Relaxed structures: Ga4Al3As7

One point defect at a time was put into Ga4Al3As7: Al vacancy (site 1 of 2); Ga vacancy (site 1 of 2); O interstitial. The perfect cell has 28 atoms. Its lattice was held, and the atoms relaxed.

Ga4Al3As7 (C2), relaxed in PBEsol (VASP):
{"group": "C2", "cell": {"a": 12.685, "b": 5.671, "c": 8.968, "beta": 98.12}, "sites": [["Al", "2a", 0, 0.7151, 0], ["Al", "4c", 0.1429, 0.7141, 0.4286], ["As", "2b", 0, 0.4638, 0.5], ["As", "4c", 0.0714, 0.9649, 0.2145], ["As", "4c", 0.1429, 0.4642, 0.9284], ["As", "4c", 0.2142, 0.964, 0.6433], ["Ga", "4c", 0.0715, 0.2142, 0.7144], ["Ga", "4c", 0.2143, 0.2141, 0.1425]]}

A neutral Al vacancy (site 1 of 2) in Ga4Al3As7 (C2), 28-atom cell, spin-polarized, relaxed in PBEsol (VASP):
27
Lattice="6.3427 -2.8356 0.0005 -1.2679 5.6712 8.8778 -1.2679 -5.6712 8.8778" pbc="T T T"
As 0.631 -0.188 1.863
Ga 5.108 -1.579 2.595
As 3.182 -3.036 3.153
Al 1.309 -1.569 3.822
As 5.48 -0.081 4.522
Al 3.797 -4.457 5.074
As 2.15 -0.001 5.578
Ga 0.069 1.242 6.223
As 4.497 -3.015 6.955
Ga 2.559 -1.551 7.5
As 0.681 -3.019 8.246
As 0.618 2.625 8.219
Al 5.029 1.224 8.799
Al -1.256 -1.61 8.878
As 3.19 -5.89 9.52
As 3.144 -0.24 9.522
Ga 1.243 1.21 10.136
Ga 1.318 -4.433 10.214
As -0.647 -0.223 10.828
Ga 3.733 -1.684 11.491
As 1.923 -3.207 12.308
Al -0.055 -1.707 12.739
As -1.88 2.642 13.342
As 0.613 -0.209 14.604
Ga -1.325 1.164 15.259
As 3.078 -3.151 15.649
Ga 1.302 -1.666 16.473

A neutral Ga vacancy (site 1 of 2) in Ga4Al3As7 (C2), 28-atom cell, spin-polarized, relaxed in PBEsol (VASP):
27
Lattice="6.3427 -2.8356 0.0005 -1.2679 5.6712 8.8778 -1.2679 -5.6712 8.8778" pbc="T T T"
As 0.677 -0.183 1.913
Ga 5.086 -1.616 2.53
As 3.192 -3.048 3.172
Al 1.316 -1.593 3.887
As 5.694 -0.229 4.476
Al 3.828 -4.415 5.134
Al 3.731 1.143 5.141
As 1.918 -0.374 5.999
Ga 0.031 -4.408 6.361
Ga -0.042 1.124 6.379
As 4.232 -2.898 7.049
As 0.882 -2.85 8.097
As 0.615 2.629 8.244
Al -1.199 -1.588 8.762
Al 5.021 1.178 8.91
As 3.085 -0.318 9.343
As 3.224 -5.854 9.49
Ga 1.285 -4.386 10.031
Ga 1.3 1.182 10.121
As -0.648 -0.204 10.757
Ga 3.767 -1.623 11.352
As 1.884 -3.08 12.051
Al -0.021 -1.63 12.673
As 4.435 -0.192 13.288
As 0.633 -0.202 14.577
As 3.183 -3.026 15.869
Ga 1.26 -1.619 16.49

A neutral O interstitial in Ga4Al3As7 (C2), 28-atom cell, relaxed in PBEsol (VASP):
29
Lattice="6.3427 -2.8356 0.0005 -1.2679 5.6712 8.8778 -1.2679 -5.6712 8.8778" pbc="T T T"
As 0.535 0.368 1.429
O 0.758 -1.466 2.037
Ga 5.023 -1.474 2.63
As 3.336 -3.154 3.169
Al 1.314 -1.883 3.686
As -0.582 2.696 4.499
Al 3.92 -4.533 5.103
As 1.897 -0.233 5.486
Ga 0.064 1.19 6.319
As 4.492 -3.036 6.953
Ga 2.58 -1.584 7.452
As 0.677 -2.98 8.139
As 0.739 2.588 8.229
Al -1.22 -1.593 8.876
Al -1.114 3.947 9.103
As 3.237 -0.272 9.447
As 3.195 -5.849 9.493
Ga 1.44 -4.259 10.073
Ga 1.391 1.167 10.103
As -0.551 -0.195 10.776
Ga 3.875 -1.629 11.392
As 1.986 -2.995 12.047
Al 0.07 -1.603 12.683
As -1.841 2.496 13.374
Al 2.554 -4.435 13.936
As 0.727 -0.247 14.621
Ga -1.244 1.069 15.269
As 3.233 -3.211 15.926
Ga 1.393 -1.701 16.486
